Crystal record: Ca4ZnCdAs4 (Cm)

This crystal was derived from Ca2CdAs2 (Cmc21) by replacing 50% of the Cd by Zn in an ordered pattern.

How was it computed?
We optimised the atoms and lattice with plane-wave r2SCAN, keeping the symmetry. We then ran the hybrid HSE06 on the result. For comparison we relaxed it with PBEsol.

Computing times, on virtual CPUs of a shared AMD EPYC server
Method | k-points | One run
r2SCAN | 6×4×6 | 2.5 min on 1 CPU
PBEsol | 6×4×6 | 88 s on 1 CPU
r2SCAN+D3(BJ) | 6×4×6 | 2.2 min on 1 CPU
HSE06 | 4×2×4 | 66 s on 2 CPUs
DD-r2SCANH | 4×2×4 | 1.8 min on 2 CPUs
One run is the wall time to compute the 10-atom cell from scratch, at fixed geometry with those k-points, plus any analysis of its bands, orbitals and charges, which differs between methods. One run of DD-r2SCANH leaves out the run for its permittivity.

Where are the atoms?
data_Ca4ZnCdAs4
_symmetry_space_group_name_H-M 'Cm'
_symmetry_Int_Tables_number 8
_cell_length_a 16.169
_cell_length_b 4.249
_cell_length_c 7.169
_cell_angle_alpha 90
_cell_angle_beta 91.02
_cell_angle_gamma 90
loop_
_atom_site_label
_atom_site_fract_x
_atom_site_fract_y
_atom_site_fract_z
Ca1 0.9703 0 0.5039
Ca2 0.0343 0 0.0018
Ca3 0.7975 0 0.8391
Ca4 0.2015 0 0.3469
As1 0.8199 0 0.2629
As2 0.1715 0 0.7537
As3 0.5665 0 0.301
As4 0.4387 0 0.787
Zn1 0.5958 0 0.66
Cd1 0.4039 0 0.1622

What does the calculation predict?
Property | Method and value
Band gap (eV) | r2SCAN gives 1.32, HSE06 gives 1.61, PBEsol gives 0.89
Formation energy (eV/atom) | r2SCAN gives −1.141, PBEsol gives −0.966
Volume per atom (Å³) | r2SCAN gives 24.62, PBEsol gives 23.83
Mean static permittivity | r2SCAN gives 17.0
Bulk modulus (GPa) | PBEsol gives 49

In r2SCAN the gap is direct; the valence edge is mainly As p.

What is known of its stability?
At 0 K, r2SCAN finds no imaginary vibration at the zone centre. Its r2SCAN energy of mixing from Ca2CdAs2 and Ca2ZnAs2 in the Cmc21 structure is +4 meV/atom.